Relaxed structures: TaNi2

Biaxial strain was applied to TaNi2 in the (100) plane. Positive strain is tensile. The atoms and the rest of the lattice relaxed, so that the only stress is the imposed one.

TaNi2 (I4/mmm), +0.75% biaxial strain in the (100) plane, relaxed in PBE (VASP):
{"group": "Immm", "cell": {"a": 3.144, "b": 3.2, "c": 7.95}, "sites": [["Ni", "4i", 0, 0, 0.334], ["Ta", "2a", 0, 0, 0]]}

TaNi2 (I4/mmm), +1.5% biaxial strain in the (100) plane, relaxed in PBE (VASP):
{"group": "Immm", "cell": {"a": 3.112, "b": 3.223, "c": 8.009}, "sites": [["Ni", "4i", 0, 0, 0.334], ["Ta", "2a", 0, 0, 0]]}

TaNi2 (I4/mmm), +2.25% biaxial strain in the (100) plane, relaxed in PBE (VASP):
{"group": "Immm", "cell": {"a": 3.078, "b": 3.247, "c": 8.069}, "sites": [["Ni", "4i", 0, 0, 0.3339], ["Ta", "2a", 0, 0, 0]]}

TaNi2 (I4/mmm), +2.25% biaxial strain in the (100) plane, relaxed in r2SCAN (VASP):
{"group": "Immm", "cell": {"a": 3.054, "b": 3.22, "c": 7.997}, "sites": [["Ni", "4i", 0, 0, 0.3336], ["Ta", "2a", 0, 0, 0]]}

TaNi2 (I4/mmm), +2.25% biaxial strain in the (100) plane, other dimensions held, relaxed in PBE (VASP):
{"group": "Immm", "cell": {"a": 3.176, "b": 3.247, "c": 8.069}, "sites": [["Ni", "4i", 0, 0, 0.3352], ["Ta", "2a", 0, 0, 0]]}
